Relaxed structures: RuGe

The crystal structure of RuGe was changed from P213 to NiAs type, zinc blende or wurtzite. The composition was held, and the atoms and the lattice relaxed within each structure's symmetry.

RuGe (P63/mmc), started as NiAs type, unstable to distortion according to a learned potential, relaxed in PBE (Quantum ESPRESSO):
{"group": "P6_3/mmc", "cell": {"a": 3.456, "c": 6.064}, "sites": [["Ge", "2c", "1/3", "2/3", 0.25], ["Ru", "2a", 0, 0, 0]]}

RuGe (F-43m), unstable to distortion according to a learned potential, relaxed in PBE (Quantum ESPRESSO):
{"group": "F-43m", "cell": {"a": 5.493}, "sites": [["Ge", "4d", 0.25, 0.25, 0.75], ["Ru", "4a", 0, 0, 0]]}

RuGe (P63/mmc), started as wurtzite, unstable to distortion according to a learned potential, relaxed in PBE (Quantum ESPRESSO):
{"group": "P6_3/mmc", "cell": {"a": 4.21, "c": 4.91}, "sites": [["Ge", "2c", "1/3", "2/3", 0.25], ["Ru", "2d", "1/3", "2/3", 0.75]]}
